Ga3Al2Bi4Sb (P1)

Ga3Al2Bi4Sb was derived from Ga3Al2Sb5 (C2; itself made from GaSb by substitution) by replacing 80% of the Sb by Bi in an ordered pattern.

Structure relaxed by r2SCAN in a DFT program. Relaxed separately: PBEsol and the machine-learned potential PET-OMat-S.

Computing times, on virtual CPUs of a shared AMD EPYC server
Method | k-points | One run
r2SCAN | 6×6×6 | 3.2 min on 2 CPUs
PBEsol | 6×6×6 | 1.8 min on 2 CPUs
r2SCAN+D4 | 6×6×6 | 97 s on 2 CPUs
HSE06 | 6×6×6 | 2.2 min on 12 CPUs
PET-OMat-S | n/a | under 1 s on 1 CPU
One run is the wall time to compute the 10-atom cell from scratch, at fixed geometry with those k-points, plus any analysis of its bands, orbitals and charges, which differs between methods.

The density of states is a broadened average over interpolated bands, and can be 20% or more from the value at the Fermi level itself.

Formation energy (eV/atom): r2SCAN gives −0.055, PBEsol gives 0.042, PET-OMat-S gives 0.033
Volume per atom (Å³): r2SCAN gives 31.50, PBEsol gives 31.20, PET-OMat-S gives 32.97
Bulk modulus (GPa): PET-OMat-S gives 36
Density of states within 0.4 eV of E_F (states/eV per atom): r2SCAN gives 0.04, PBEsol gives 0.07

It has no band gap in r2SCAN. It has none in HSE06 either.

At 0 K, r2SCAN finds no imaginary vibration at the zone centre. Its r2SCAN energy of mixing from Ga3Al2Sb5 and Ga3Al2Bi5 in the C2 structure is +4 meV/atom.

The crystal is triclinic (P1). Its primitive cell in extended XYZ format, in Å:
10
Lattice="7.0616 -3.1582 0.0004 7.0618 3.1587 0.0008 -7.0611 0.0002 7.0618" pbc="T T T"
Al 2.116 2.523 6.355
Al 12.021 -0.591 0.749
Ga 7.73 -0.672 2.14
Ga 3.57 -0.669 3.516
Ga -0.72 -0.589 4.899
Bi 7.05 0.931 0.013
Bi 2.832 0.95 1.427
Bi 1.4 -2.201 4.223
Bi 4.253 0.946 5.632
Sb 5.651 -2.202 2.831